Hexagonal Na6SbBi from first principles

This crystal was built from Na6AsBi (P-6m2; itself made from Na3Bi by substitution) by replacing As by Sb.

PBE: plane-wave DFT (VASP), gave the structure
HSE06: hybrid DFT (VASP), at the PBE geometry
PET-MAD-S 1.6: machine-learned potential, relaxed for itself
r2SCAN: meta-GGA DFT (GPAW), at the PBE geometry

Computing times, on virtual CPUs of a shared server
Method | k-points | One run
PBE (VASP) | 6×6×3 | not given
r2SCAN (GPAW) | 6×6×3 | 3.3 min on 2 CPUs
HSE06 (VASP) | 3×3×2 | not given
PET-MAD-S 1.6 | n/a | under 1 s on 1 CPU
One run is the wall time to compute the 8-atom cell from scratch, at fixed geometry with those k-points, plus any analysis of its bands, orbitals and charges, which differs between methods.

Spin-orbit coupling is left out of the properties listed below, though the crystal holds Bi.

The crystal is hexagonal, P-6m2 (No. 187), with a = 5.418 Å, c = 9.640 Å. Its sites are Na 2h (1/3, 2/3, 0.330), 2i (2/3, 1/3, 0.165), 1a (0, 0, 0), 1b (0, 0, 1/2); Sb 1c (1/3, 2/3, 0); Bi 1f (2/3, 1/3, 1/2).

Property | Method and value
Band gap (eV) | PBE gives 0.00, HSE06 gives 0.48, r2SCAN gives 0.52
Formation energy (eV/atom) | PBE gives −0.411, PET-MAD-S 1.6 gives −0.543
Volume per atom (Å³) | PBE gives 30.63, PET-MAD-S 1.6 gives 29.87
Bulk modulus (GPa) | PBE gives 18, PET-MAD-S 1.6 gives 20
Highest TO phonon at Γ (cm⁻¹) | PBE gives 188, PET-MAD-S 1.6 gives 199

It has no band gap in PBE.

A sample of this composition has been made, with a cell that fits P63/mmc (Leonova et al., 2001).

At 0 K, PBE finds no imaginary vibration at the zone centre.